Computed properties of K3NaHg8 (P3m1)

This crystal was modelled from KAu2 (P63/mmc) by replacing 25% of the K by Na in an ordered pattern, then replacing Au by Hg.

How was it computed?
Structure relaxed by PBE in the program GPAW. Relaxed separately: the machine-learned potential PET-OMat-S.

Computing times, on virtual CPUs of a shared server
Method | k-points | One run
PBE (GPAW) | 6×6×3 | 3.1 min on 6 CPUs
PET-OMat-S | n/a | under 1 s on 1 CPU
One run is the wall time to compute the 12-atom cell from scratch, at fixed geometry with those k-points, plus any analysis of its bands, orbitals and charges, which differs between methods.

The density of states is a broadened average over interpolated bands, and can be 20% or more from the value at the Fermi level itself.

Where are the atoms?
data_K3NaHg8
_symmetry_space_group_name_H-M 'P3m1'
_symmetry_Int_Tables_number 156
_cell_length_a 6.466
_cell_length_b 6.466
_cell_length_c 10.371
_cell_angle_alpha 90
_cell_angle_beta 90
_cell_angle_gamma 120
loop_
_atom_site_label
_atom_site_fract_x
_atom_site_fract_y
_atom_site_fract_z
Na1 0.3333 0.6667 0.5468
K1 0.6667 0.3333 0.0623
K2 0.6667 0.3333 0.4442
K3 0.3333 0.6667 0.929
Hg1 0.344 0.172 0.7486
Hg2 0.1741 0.3481 0.2545
Hg3 0 0 0.5025
Hg4 0 0 0.0059

What is known of its stability?
At 0 K, PET-OMat-S finds no imaginary vibration in a supercell of 48 atoms.

What does the calculation predict?
Method | Formation energy (eV/atom) | Volume per atom (Å³) | Bulk modulus (GPa) | Density of states within 0.4 eV of E_F (states/eV per atom)
PBE | −0.231 | 31.29 | n/a | 0.43
PET-OMat-S | −0.238 | 31.28 | 14 | n/a

It has no band gap in PBE, and the states at the Fermi level are mainly Hg p and Hg s. Local-orbital PBE in the program SIESTA disagrees on the volume per atom, giving 26.39 Å³.